Relaxed structures: TiMoIr3Co3

Biaxial strain was applied to TiMoIr3Co3 in the (001) plane. Positive strain is tensile. The atoms and the rest of the lattice relaxed, so that the only stress is the imposed one.

TiMoIr3Co3 (P-4m2), relaxed in PBE (VASP):
{"group": "P-4m2", "cell": {"a": 3.753, "c": 7.483}, "sites": [["Co", "1b", 0.5, 0.5, 0], ["Co", "2g", 0, 0.5, 0.7481], ["Ir", "1c", 0.5, 0.5, 0.5], ["Ir", "2g", 0, 0.5, 0.2422], ["Mo", "1d", 0, 0, 0.5], ["Ti", "1a", 0, 0, 0]]}

TiMoIr3Co3 (P-4m2), relaxed in LAK (VASP):
{"group": "P-4m2", "cell": {"a": 3.765, "c": 7.521}, "sites": [["Co", "1b", 0.5, 0.5, 0], ["Co", "2g", 0, 0.5, 0.7494], ["Ir", "1c", 0.5, 0.5, 0.5], ["Ir", "2g", 0, 0.5, 0.2423], ["Mo", "1d", 0, 0, 0.5], ["Ti", "1a", 0, 0, 0]]}

TiMoIr3Co3 (P-4m2), -1% biaxial strain in the (001) plane, relaxed in PBEsol (GPAW):
{"group": "P-4m2", "cell": {"a": 3.675, "c": 7.47}, "sites": [["Co", "1b", 0.5, 0.5, 0], ["Co", "2g", 0, 0.5, 0.7487], ["Ir", "1c", 0.5, 0.5, 0.5], ["Ir", "2g", 0, 0.5, 0.2428], ["Mo", "1d", 0, 0, 0.5], ["Ti", "1a", 0, 0, 0]]}

TiMoIr3Co3 (P-4m2), -1% biaxial strain in the (001) plane, relaxed in PBE (VASP):
{"group": "P-4m2", "cell": {"a": 3.716, "c": 7.55}, "sites": [["Co", "1b", 0.5, 0.5, 0], ["Co", "2g", 0, 0.5, 0.7485], ["Ir", "1c", 0.5, 0.5, 0.5], ["Ir", "2g", 0, 0.5, 0.2424], ["Mo", "1d", 0, 0, 0.5], ["Ti", "1a", 0, 0, 0]]}

TiMoIr3Co3 (P-4m2), -1% biaxial strain in the (001) plane, relaxed in LAK (VASP):
{"group": "P-4m2", "cell": {"a": 3.728, "c": 7.585}, "sites": [["Co", "1b", 0.5, 0.5, 0], ["Co", "2g", 0, 0.5, 0.7497], ["Ir", "1c", 0.5, 0.5, 0.5], ["Ir", "2g", 0, 0.5, 0.2426], ["Mo", "1d", 0, 0, 0.5], ["Ti", "1a", 0, 0, 0]]}

TiMoIr3Co3 (P-4m2), +1% biaxial strain in the (001) plane, relaxed in PBEsol (GPAW):
{"group": "P-4m2", "cell": {"a": 3.749, "c": 7.337}, "sites": [["Co", "1b", 0.5, 0.5, 0], ["Co", "2g", 0, 0.5, 0.7481], ["Ir", "1c", 0.5, 0.5, 0.5], ["Ir", "2g", 0, 0.5, 0.2423], ["Mo", "1d", 0, 0, 0.5], ["Ti", "1a", 0, 0, 0]]}

TiMoIr3Co3 (P-4m2), +1% biaxial strain in the (001) plane, relaxed in PBE (VASP):
{"group": "P-4m2", "cell": {"a": 3.791, "c": 7.417}, "sites": [["Co", "1b", 0.5, 0.5, 0], ["Co", "2g", 0, 0.5, 0.7478], ["Ir", "1c", 0.5, 0.5, 0.5], ["Ir", "2g", 0, 0.5, 0.2419], ["Mo", "1d", 0, 0, 0.5], ["Ti", "1a", 0, 0, 0]]}

TiMoIr3Co3 (P-4m2), +1% biaxial strain in the (001) plane, relaxed in LAK (VASP):
{"group": "P-4m2", "cell": {"a": 3.803, "c": 7.457}, "sites": [["Co", "1b", 0.5, 0.5, 0], ["Co", "2g", 0, 0.5, 0.7489], ["Ir", "1c", 0.5, 0.5, 0.5], ["Ir", "2g", 0, 0.5, 0.242], ["Mo", "1d", 0, 0, 0.5], ["Ti", "1a", 0, 0, 0]]}

TiMoIr3Co3 (P-4m2), +2% biaxial strain in the (001) plane, relaxed in PBEsol (GPAW):
{"group": "P-4m2", "cell": {"a": 3.787, "c": 7.269}, "sites": [["Co", "1b", 0.5, 0.5, 0], ["Co", "2g", 0, 0.5, 0.7479], ["Ir", "1c", 0.5, 0.5, 0.5], ["Ir", "2g", 0, 0.5, 0.2419], ["Mo", "1d", 0, 0, 0.5], ["Ti", "1a", 0, 0, 0]]}

TiMoIr3Co3 (P-4m2), +2% biaxial strain in the (001) plane, relaxed in PBE (VASP):
{"group": "P-4m2", "cell": {"a": 3.829, "c": 7.349}, "sites": [["Co", "1b", 0.5, 0.5, 0], ["Co", "2g", 0, 0.5, 0.7475], ["Ir", "1c", 0.5, 0.5, 0.5], ["Ir", "2g", 0, 0.5, 0.2416], ["Mo", "1d", 0, 0, 0.5], ["Ti", "1a", 0, 0, 0]]}

TiMoIr3Co3 (P-4m2), +2% biaxial strain in the (001) plane, relaxed in LAK (VASP):
{"group": "P-4m2", "cell": {"a": 3.84, "c": 7.391}, "sites": [["Co", "1b", 0.5, 0.5, 0], ["Co", "2g", 0, 0.5, 0.7483], ["Ir", "1c", 0.5, 0.5, 0.5], ["Ir", "2g", 0, 0.5, 0.2416], ["Mo", "1d", 0, 0, 0.5], ["Ti", "1a", 0, 0, 0]]}

TiMoIr3Co3 (P-4m2), +2% biaxial strain in the (001) plane, other dimensions held, relaxed in PBEsol (GPAW):
{"group": "P-4m2", "cell": {"a": 3.787, "c": 7.403}, "sites": [["Co", "1b", 0.5, 0.5, 0], ["Co", "2g", 0, 0.5, 0.7465], ["Ir", "1c", 0.5, 0.5, 0.5], ["Ir", "2g", 0, 0.5, 0.2431], ["Mo", "1d", 0, 0, 0.5], ["Ti", "1a", 0, 0, 0]]}

TiMoIr3Co3 (P-4m2), +2% biaxial strain in the (001) plane, other dimensions held, relaxed in PBE (VASP):
{"group": "P-4m2", "cell": {"a": 3.829, "c": 7.483}, "sites": [["Co", "1b", 0.5, 0.5, 0], ["Co", "2g", 0, 0.5, 0.7461], ["Ir", "1c", 0.5, 0.5, 0.5], ["Ir", "2g", 0, 0.5, 0.2427], ["Mo", "1d", 0, 0, 0.5], ["Ti", "1a", 0, 0, 0]]}

TiMoIr3Co3 (P-4m2), +2% biaxial strain in the (001) plane, other dimensions held, relaxed in LAK (VASP):
{"group": "P-4m2", "cell": {"a": 3.84, "c": 7.521}, "sites": [["Co", "1b", 0.5, 0.5, 0], ["Co", "2g", 0, 0.5, 0.7478], ["Ir", "1c", 0.5, 0.5, 0.5], ["Ir", "2g", 0, 0.5, 0.2425], ["Mo", "1d", 0, 0, 0.5], ["Ti", "1a", 0, 0, 0]]}
